Computed properties of CsYF4 (R-3m)

CsYF4 was derived from KYF4 (R-3m; itself made from SrF2 by substitution) by replacing K by Cs.

VASP relaxed the cell in PBEsol, with PBE PAW potentials (F, Y_sv, Cs_sv), a 520 eV cutoff, Gaussian smearing of 0.02 eV. That geometry also served for the hybrid HSE06@PBE (GPAW) and r2SCAN (GPAW). A copy was also relaxed with the machine-learned potential PET-MAD-S 1.6+D3(BJ).

Computing times, on virtual CPUs of a shared server
Method | k-points | One run
PBEsol (VASP) | 8×8×8 | not given
r2SCAN (GPAW) | 8×8×8 | 7.4 min on 6 CPUs
HSE06@PBE (GPAW) | 4×4×4 | 7.5 min on 2 CPUs
PET-MAD-S 1.6+D3(BJ) | n/a | under 1 s on 1 CPU
One run is the wall time to compute the 6-atom cell from scratch, at fixed geometry with those k-points, plus any analysis of its bands, orbitals and charges, which differs between methods.

data_CsYF4
_symmetry_space_group_name_H-M 'R-3m'
_symmetry_Int_Tables_number 166
_cell_length_a 4.019
_cell_length_b 4.019
_cell_length_c 23.12
_cell_angle_alpha 90
_cell_angle_beta 90
_cell_angle_gamma 120
loop_
_atom_site_label
_atom_site_fract_x
_atom_site_fract_y
_atom_site_fract_z
F1 0 0 0.0925
F2 0 0 0.3513
Cs1 0 0 0.5
Y1 0 0 0

Cs has 6 F at 2.89 Å; Y has 8 F at 2.14 to 2.36 Å.

At 0 K, PBEsol finds no imaginary vibration at the zone centre.

Property | Method and value
Band gap (eV) | PBEsol gives 6.89, HSE06@PBE gives 9.05, r2SCAN gives 7.75
Formation energy (eV/atom) | PBEsol gives −3.696, PET-MAD-S 1.6+D3(BJ) gives −4.011
Volume per atom (Å³) | PBEsol gives 17.97, PET-MAD-S 1.6+D3(BJ) gives 18.16
Mean static permittivity | PBEsol gives 9.7
Bulk modulus (GPa) | PBEsol gives 54, PET-MAD-S 1.6+D3(BJ) gives 57
Harmonic-mean electron mass (m_e) | PBEsol gives 0.473

In PBEsol the gap is indirect; the valence edge is mainly F p; the conduction edge is mainly Y s, Cs s and F s.